Relaxed structures: In2GaAlN4

One point defect at a time was put into In2GaAlN4: Al-on-Ga antisite (site 1 of 2); In-on-Ga antisite (site 2 of 2). The perfect cell has 48 atoms. Its lattice was held, and the atoms relaxed.

In2GaAlN4 (P3m1), relaxed in PBEsol (VASP):
{"group": "P3m1", "cell": {"a": 3.336, "c": 21.835}, "sites": [["Al", "1a", 0, 0, 0.8837], ["Al", "1c", "2/3", "1/3", 0.9945], ["Ga", "1a", 0, 0, 0.108], ["Ga", "1a", 0, 0, 0.6335], ["In", "1a", 0, 0, 0.3712], ["In", "1c", "2/3", "1/3", 0.2347], ["In", "1c", "2/3", "1/3", 0.5076], ["In", "1c", "2/3", "1/3", 0.7599], ["N", "1a", 0, 0, 0.0187], ["N", "1a", 0, 0, 0.2729], ["N", "1a", 0, 0, 0.5452], ["N", "1a", 0, 0, 0.798], ["N", "1c", "2/3", "1/3", 0.1349], ["N", "1c", "2/3", "1/3", 0.4094], ["N", "1c", "2/3", "1/3", 0.6603], ["N", "1c", "2/3", "1/3", 0.9084]]}

A neutral Al-on-Ga antisite (site 1 of 2) in In2GaAlN4 (P3m1), 48-atom cell, relaxed in PBEsol (VASP):
{"group": "P31m", "cell": {"a": 5.779, "c": 21.835}, "sites": [["Al", "1a", 0, 0, 0.1077], ["Al", "1a", 0, 0, 0.884], ["Al", "2b", "1/3", "2/3", 0.8843], ["Al", "3c", 0, 0.3322, 0.9951], ["Ga", "1a", 0, 0, 0.6335], ["Ga", "2b", "1/3", "2/3", 0.108], ["Ga", "2b", "1/3", "2/3", 0.6335], ["In", "1a", 0, 0, 0.3712], ["In", "2b", "1/3", "2/3", 0.3705], ["In", "3c", 0, 0.3322, 0.2339], ["In", "3c", 0, 0.3335, 0.7602], ["In", "3c", 0, 0.3336, 0.5074], ["N", "1a", 0, 0, 0.0208], ["N", "1a", 0, 0, 0.273], ["N", "1a", 0, 0, 0.5451], ["N", "1a", 0, 0, 0.7983], ["N", "2b", "1/3", "2/3", 0.0189], ["N", "2b", "1/3", "2/3", 0.272], ["N", "2b", "1/3", "2/3", 0.5452], ["N", "2b", "1/3", "2/3", 0.7985], ["N", "3c", 0, 0.3251, 0.1339], ["N", "3c", 0, 0.3328, 0.9089], ["N", "3c", 0, 0.3333, 0.6604], ["N", "3c", 0, 0.334, 0.409]]}

A neutral In-on-Ga antisite (site 2 of 2) in In2GaAlN4 (P3m1), 48-atom cell, relaxed in PBEsol (VASP):
{"group": "P31m", "cell": {"a": 5.779, "c": 21.835}, "sites": [["Al", "1a", 0, 0, 0.8842], ["Al", "2b", "1/3", "2/3", 0.8855], ["Al", "3c", 0, 0.3326, 0.9952], ["Ga", "1a", 0, 0, 0.108], ["Ga", "2b", "1/3", "2/3", 0.108], ["Ga", "2b", "1/3", "2/3", 0.634], ["In", "1a", 0, 0, 0.3713], ["In", "1a", 0, 0, 0.6344], ["In", "2b", "1/3", "2/3", 0.369], ["In", "3c", 0, 0.332, 0.2339], ["In", "3c", 0, 0.3374, 0.762], ["In", "3c", 0, 0.339, 0.5054], ["N", "1a", 0, 0, 0.0191], ["N", "1a", 0, 0, 0.2728], ["N", "1a", 0, 0, 0.5375], ["N", "1a", 0, 0, 0.798], ["N", "2b", "1/3", "2/3", 0.0189], ["N", "2b", "1/3", "2/3", 0.2712], ["N", "2b", "1/3", "2/3", 0.5453], ["N", "2b", "1/3", "2/3", 0.8004], ["N", "3c", 0, 0.3323, 0.9093], ["N", "3c", 0, 0.3332, 0.1345], ["N", "3c", 0, 0.3361, 0.4074], ["N", "3c", 0, 0.3588, 0.6631]]}
